Relaxed structures: MgZn3O4

A uniaxial stress strained MgZn3O4 along [1-100]. Positive strain is tensile. The atoms and the rest of the lattice relaxed, so that the only stress is the imposed one.

MgZn3O4 (P3m1), -1.6% uniaxial strain along [1-100], relaxed in LDA (VASP):
{"group": "Cm", "cell": {"a": 5.476, "b": 3.237, "c": 10.293, "beta": 90.03}, "sites": [["Mg", "2a", 0.3307, 0, 0.2468], ["O", "2a", 0.1677, 0.5, 0.1902], ["O", "2a", 0.168, 0.5, 0.6892], ["O", "2a", 0.3291, 0, 0.4373], ["O", "2a", 0.3293, 0, 0.9398], ["Zn", "2a", 0.1666, 0.5, 0.4991], ["Zn", "2a", 0.1669, 0.5, 0.0005], ["Zn", "2a", 0.3306, 0, 0.7495]]}

MgZn3O4 (P3m1), -0.8% uniaxial strain along [1-100], relaxed in LDA (VASP):
{"group": "Cm", "cell": {"a": 5.521, "b": 3.225, "c": 10.272, "beta": 90.01}, "sites": [["Mg", "2a", 0.3312, 0, 0.2466], ["O", "2a", 0.1664, 0.5, 0.1904], ["O", "2a", "1/6", 0.5, 0.6895], ["O", "2a", 0.3306, 0, 0.4376], ["O", "2a", 0.3307, 0, 0.94], ["Zn", "2a", 0.1659, 0.5, 0.4988], ["Zn", "2a", 0.1661, 0.5, 0.0002], ["Zn", "2a", 0.3314, 0, 0.7492]]}

MgZn3O4 (P3m1), +0.8% uniaxial strain along [1-100], relaxed in LDA (VASP):
{"group": "Cm", "cell": {"a": 5.61, "b": 3.202, "c": 10.222, "beta": 90.0}, "sites": [["Mg", "2a", 0.1675, 0.5, 0.246], ["O", "2a", 0.1667, 0.5, 0.4382], ["O", "2a", 0.1669, 0.5, 0.9407], ["O", "2a", 0.3359, 0, 0.1909], ["O", "2a", 0.336, 0, 0.6901], ["Zn", "2a", 0.1674, 0.5, 0.7486], ["Zn", "2a", 0.3352, 0, 0.4982], ["Zn", "2a", 0.3354, 0, 0.9996]]}

MgZn3O4 (P3m1), +1.6% uniaxial strain along [1-100], relaxed in LDA (VASP):
{"group": "Cm", "cell": {"a": 5.654, "b": 3.191, "c": 10.195, "beta": 90.01}, "sites": [["Mg", "2a", 0.1669, 0.5, 0.2457], ["O", "2a", 0.1655, 0.5, 0.4385], ["O", "2a", 0.1658, 0.5, 0.941], ["O", "2a", 0.3369, 0, 0.1912], ["O", "2a", 0.3372, 0, 0.6904], ["Zn", "2a", 0.1668, 0.5, 0.7482], ["Zn", "2a", 0.3359, 0, 0.4978], ["Zn", "2a", 0.3362, 0, 0.9993]]}

MgZn3O4 (P3m1), +1.6% uniaxial strain along [1-100], other dimensions held, relaxed in LDA (VASP):
{"group": "Cm", "cell": {"a": 5.654, "b": 3.213, "c": 10.248, "beta": 90.0}, "sites": [["Mg", "2a", 0.1673, 0.5, 0.2458], ["O", "2a", 0.1663, 0.5, 0.4385], ["O", "2a", 0.1664, 0.5, 0.9409], ["O", "2a", 0.3363, 0, 0.1909], ["O", "2a", 0.3364, 0, 0.6904], ["Zn", "2a", 0.1671, 0.5, 0.7484], ["Zn", "2a", 0.3355, 0, 0.4981], ["Zn", "2a", 0.3357, 0, 0.9993]]}
